Relaxed structures: CdHg2Zn2S5

In CdHg2Zn2S5, every S atom was replaced by Se or Te. Each began in the structure of CdHg2Zn2S5, and the atoms and the lattice relaxed within its symmetry.

CdHg2Zn2S5 (R3m), relaxed in LDA (VASP):
{"group": "R3m", "cell": {"a": 3.941, "c": 49.279}, "sites": [["Cd", "3a", 0, 0, 0.0037], ["Hg", "3a", 0, 0, 0.2658], ["Hg", "3a", 0, 0, 0.5276], ["S", "3a", 0, 0, 0.0835], ["S", "3a", 0, 0, 0.2155], ["S", "3a", 0, 0, 0.477], ["S", "3a", 0, 0, 0.69], ["S", "3a", 0, 0, 0.9535], ["Zn", "3a", 0, 0, 0.1301], ["Zn", "3a", 0, 0, 0.7365]]}

CdHg2Zn2Se5 (R3m), relaxed in LDA (VASP):
{"group": "R3m", "cell": {"a": 4.131, "c": 51.429}, "sites": [["Cd", "3a", 0, 0, 0.0034], ["Hg", "3a", 0, 0, 0.266], ["Hg", "3a", 0, 0, 0.5283], ["Se", "3a", 0, 0, 0.0835], ["Se", "3a", 0, 0, 0.2155], ["Se", "3a", 0, 0, 0.4775], ["Se", "3a", 0, 0, 0.6893], ["Se", "3a", 0, 0, 0.9531], ["Zn", "3a", 0, 0, 0.1305], ["Zn", "3a", 0, 0, 0.7363]]}

CdHg2Zn2Te5 (R3m), relaxed in LDA (VASP):
{"group": "R3m", "cell": {"a": 4.423, "c": 54.682}, "sites": [["Cd", "3a", 0, 0, 0.0026], ["Hg", "3a", 0, 0, 0.2661], ["Hg", "3a", 0, 0, 0.5295], ["Te", "3a", 0, 0, 0.0835], ["Te", "3a", 0, 0, 0.2156], ["Te", "3a", 0, 0, 0.4786], ["Te", "3a", 0, 0, 0.6882], ["Te", "3a", 0, 0, 0.9521], ["Zn", "3a", 0, 0, 0.1312], ["Zn", "3a", 0, 0, 0.7359]]}

CdHg2Zn2Se5 (R3m), held on the lattice of CdHg2Zn2S5, relaxed in LDA (VASP):
{"group": "R3m", "cell": {"a": 3.941, "c": 49.279}, "sites": [["Cd", "3a", 0, 0, 0.9963], ["Hg", "3a", 0, 0, 0.4731], ["Hg", "3a", 0, 0, 0.7345], ["Se", "3a", 0, 0, 0.0463], ["Se", "3a", 0, 0, 0.3096], ["Se", "3a", 0, 0, 0.5237], ["Se", "3a", 0, 0, 0.7846], ["Se", "3a", 0, 0, 0.9165], ["Zn", "3a", 0, 0, 0.2626], ["Zn", "3a", 0, 0, 0.8694]]}
